Computed properties of Co3Pd2Ge2Si3 (Cmmm)

Co3Pd2Ge2Si3 was modelled from Ru3Pd2Ge2Si3 (Cmmm; itself made from RuSi by substitution) by replacing Ru by Co.

How was it computed?
We optimised the atoms and lattice with plane-wave PBEsol, keeping the symmetry. For comparison we relaxed it with the machine-learned potential SevenNet-l3i5.

Computing times, on virtual CPUs of a shared Intel Xeon (Granite Rapids) server
Method | k-points | One run
PBEsol | 10×7×7 | 3.2 min on 1 CPU
SevenNet-l3i5 | n/a | under 1 s on 1 CPU
One run is the wall time to compute the 10-atom cell from scratch, at fixed geometry with those k-points, plus any analysis of its bands, orbitals and charges, which differs between methods.

The cell's proportions changed by 41% as it relaxed. A machine-learned potential finds that this structure, once disturbed, distorts and gains at least 72 meV per atom. The density of states is a broadened average over interpolated bands, and can be 20% or more from the value at the Fermi level itself. In a related crystal, the density of states at E_F still moved on a denser k-mesh. The properties listed below are for a state with no moment on Co.

What does the calculation predict?
Property | Method and value
Formation energy (eV/atom) | PBEsol gives −0.290, SevenNet-l3i5 gives −0.300
Volume per atom (Å³) | PBEsol gives 13.21, SevenNet-l3i5 gives 13.93
Density of states at E_F (states/eV per atom) | PBEsol gives 0.54

It has no band gap in PBEsol.

What is known of its stability?
At 0 K, SevenNet-l3i5 finds it unstable, with imaginary vibration at the zone centre (down to 113i cm⁻¹).

Where are the atoms?
The crystal is orthorhombic (Cmmm). Its primitive cell in fractional coordinates:
a, b, c = 2.623, 3.794, 13.409 Å; α, β, γ = 81.87°, 90°, 90°
Si 0.5 0.5 0
Si 0.5 0.3222 0.3556
Si 0.5 0.6778 0.6444
Ge 0.5 0.0826 0.8348
Ge 0.5 0.9174 0.1652
Co 0 0.6051 0.7897
Co 0 0 0
Co 0 0.3949 0.2103
Pd 0 0.2119 0.5762
Pd 0 0.7881 0.4238